Relaxed structures: InB3P4

The amount of Se in InB3P4 was varied, by putting it in place of one P atom (next to 4 B) in cells of 32, 16 and 8 atoms. In each cell the atoms and the lattice relaxed.

Se substituting for P (next to 4 B) in InB3P4 (P-4m2), 6.25% Se, relaxed in r2SCAN (VASP):
32
Lattice="6.7828 0 0 0 -6.8009 0 -3.3914 -3.4004 -10.1733" pbc="T T T"
B -1.803 -5.101 -10.094
B 1.803 -5.101 -10.094
P -1.708 -6.812 -9.054
P 1.708 -6.812 -9.054
P -1.708 -3.389 -9.054
P 1.708 -3.389 -9.054
B 0 -6.803 -7.968
B 0 -3.399 -7.968
B 3.391 -6.81 -7.931
B 3.391 -3.392 -7.931
P 0 -8.501 -6.897
P 3.391 -8.501 -6.859
P 0 -5.101 -6.923
P 3.391 -5.101 -6.876
In -1.672 -5.101 -5.11
In 1.672 -5.101 -5.11
In -1.69 -1.7 -5.078
In 1.69 -1.7 -5.078
P 1.684 -6.783 -3.298
P 5.098 -6.783 -3.298
P 1.684 -3.418 -3.298
P 5.098 -3.418 -3.298
B 3.391 -6.646 -2.314
B 3.391 -3.555 -2.314
B 0 -6.792 -2.208
B 0 -3.409 -2.208
P 0 -5.101 -1.1
P 3.391 -5.101 -1.1
P 0 -1.7 -1.108
Se 3.391 -1.7 -1.098
B 1.687 -5.101 0
B 5.096 -5.101 0

Se substituting for P (next to 4 B) in InB3P4 (P-4m2), 6.25% Se, relaxed in PBEsol (GPAW):
32
Lattice="6.7538 0 0 0 -6.7654 0 -3.3769 -3.3827 -10.1402" pbc="T T T"
B -1.697 -8.457 -10.139
B 1.697 -8.457 -10.139
B -1.789 -5.074 -10.065
B 1.789 -5.074 -10.065
P -1.7 -6.778 -9.024
P 1.7 -6.778 -9.024
P -1.7 -3.37 -9.024
P 1.7 -3.37 -9.024
B 0 -6.768 -7.944
B 3.377 -6.773 -7.906
B 0 -3.38 -7.944
B 3.377 -3.375 -7.906
P 0 -8.457 -6.885
P 0 -5.074 -6.908
P 3.377 -5.074 -6.859
P 3.377 -8.457 -6.842
In -1.665 -5.074 -5.093
In 1.665 -5.074 -5.093
In -1.679 -1.691 -5.064
In 1.679 -1.691 -5.064
P 1.675 -6.749 -3.28
P 5.079 -6.749 -3.28
P 1.675 -3.399 -3.28
P 5.079 -3.399 -3.28
B 3.377 -6.627 -2.299
B 3.377 -3.521 -2.299
B 0 -6.757 -2.2
B 0 -3.391 -2.2
P 0 -5.074 -1.096
P 3.377 -5.074 -1.089
P 0 -1.691 -1.108
Se 3.377 -1.691 -1.097

Se substituting for P (next to 4 B) in InB3P4 (P-4m2), 12.5% Se, relaxed in r2SCAN (VASP):
16
Lattice="3.4139 3.4244 0 3.4139 -3.4244 0 -3.4139 0 -10.1584" pbc="T T T"
B -1.597 -1.712 -10.085
B 1.597 -1.712 -10.085
P -1.707 0 -9.03
P 1.707 0 -9.03
B 0 0.017 -7.939
B 3.414 -0.017 -7.939
P 0 -1.712 -6.922
P 0 1.712 -6.847
In 1.669 -1.712 -5.095
In 1.745 1.712 -5.095
P 1.707 0 -3.297
P 5.121 0 -3.297
B 3.414 -0.145 -2.291
B 0 0.145 -2.291
P 3.414 -1.712 -1.099
Se 3.414 1.712 -1.086

Se substituting for P (next to 4 B) in InB3P4 (P-4m2), 12.5% Se, relaxed in PBEsol (GPAW):
16
Lattice="3.3978 3.4019 0 3.3978 -3.4019 0 -3.3978 0 -10.1298" pbc="T T T"
B -1.595 -1.701 -10.057
B 1.595 -1.701 -10.057
P -1.699 0 -9.003
P 1.699 0 -9.003
B 0 0.017 -7.919
B 3.398 -0.017 -7.919
P 0 -1.701 -6.911
P 0 1.701 -6.837
In 1.662 -1.701 -5.083
In 1.736 1.701 -5.083
P 1.699 0 -3.282
P 5.097 0 -3.282
B 3.398 -0.127 -2.278
B 0 0.127 -2.278
P 3.398 -1.701 -1.094
Se 3.398 1.701 -1.084

Se substituting for P (next to 4 B) in InB3P4 (P-4m2), 25% Se, relaxed in r2SCAN (VASP):
8
Lattice="3.425 0 0 0 3.4395 0 0 0 10.3423" pbc="T T T"
B 1.713 1.72 0.171
P 1.713 0 1.181
B 0 0 2.273
P 0 1.72 3.321
In 1.713 1.72 5.133
P 1.713 0 6.959
B 0 0 7.915
Se 0 1.72 9.242

Se substituting for P (next to 4 B) in InB3P4 (P-4m2), 25% Se, relaxed in PBEsol (GPAW):
8
Lattice="3.4103 0 0 0 3.4185 0 0 0 10.2919" pbc="T T T"
B 1.705 1.709 0.16
P 1.705 0 1.175
B 0 0 2.258
P 0 1.709 3.297
In 1.705 1.709 5.108
P 1.705 0 6.935
B 0 0 7.893
Se 0 1.709 9.195
